Tetragonal TaAu5 from first principles

TaAu5 was modelled from TaCu5 (P4/mmm) by replacing Cu by Au.

How was it computed?
Our DFT code relaxed the cell in r2SCAN, with our DFT code's soft PAW datasets, plane waves to 500 eV, Gaussian smearing of 0.1 eV. A copy was also relaxed with the hybrid HSE06 (our DFT code).

Computing times, on virtual CPUs of a shared AMD EPYC server
Method | k-points | One run
r2SCAN (our DFT code) | 12×12×3 | 39 s on 1 CPU
r2SCAN+SOC (our DFT code) | 12×12×3 | 77 s on 4 CPUs
rMS-RPBEl (VASP) | 12×12×3 | not given
HSE06 (our DFT code) | 10×10×3 | 46 s on 4 CPUs
HSEsol+SOC (our DFT code) | 10×10×3 | 1.7 min on 16 CPUs
One run is the wall time to compute the 6-atom cell from scratch, at fixed geometry with those k-points, plus any analysis of its bands, orbitals and charges, which differs between methods.

The plasma energy is the unscreened one, from the bands' slopes on the Fermi surface, which was sampled on a fine grid of its own, and not on the k-mesh. It is not the plasmon's energy, which is shifted by transitions between bands. Among metals that have been measured, Drude fits to optical data mostly come within 10% of such values for simple and noble metals. They are up to about 40% lower for transition metals and their compounds, and lower still for strongly correlated ones. The mean over directions is a root mean square. Spin-orbit coupling can matter with Au and Ta: in tests on metals with 5d elements, it lowered the plasma energy by 5% typically and 17% at most. The resistivity is only the part that phonons cause in a perfect, ordered crystal, by the Boltzmann equation with harmonic phonons and no thermal expansion. In tests, half of 74 compounds measured 1.1 to 2 times r2SCAN's value, or 1.2 to 2.1 times PBEsol's, in part from their defects. A quarter measured more, carbides often several times as much, and a few about a third less than was computed. Spin-orbit coupling is left out, and can matter with Au or Ta: in tests with Ta, W, Re, Ir and Pt, leaving it out put the resistivity 4 to 36% low. The mean over directions is the inverse of the mean conductivity, and is near a polycrystal's value. HSE06 tends to make a metal's bands too wide and its moments too large, so a GGA is often nearer to measurement.

Where are the atoms?
The crystal is tetragonal (P4/mmm). Its primitive cell in extended XYZ format, in Å:
6
Lattice="2.9466 0 0 0 2.9466 0 0 0 12.0772" pbc="T T T"
Au 1.473 1.473 6.039
Au 0 0 4.018
Au 0 0 8.059
Au 1.473 1.473 1.945
Au 1.473 1.473 10.132
Ta 0 0 0

What does the calculation predict?
Formation energy (eV/atom): r2SCAN gives −0.050, HSE06 gives −0.028
Volume per atom (Å³): r2SCAN gives 17.48, HSE06 gives 17.48
Resistivity from phonons at 300 K (mean over directions), in μΩ cm: r2SCAN gives 13.3
Drude plasma energy (mean over directions), in eV: r2SCAN gives 6.00

It has no band gap in r2SCAN, and the states at the Fermi level are mainly Ta d and Au d. It has none in HSE06 or HSEsol+SOC either. The machine-learned potential PET-MAD-S 1.6 has no result, as it relaxes the crystal to another structure.

What is known of its stability?
At 0 K, r2SCAN finds no imaginary vibration in a supercell of 192 atoms.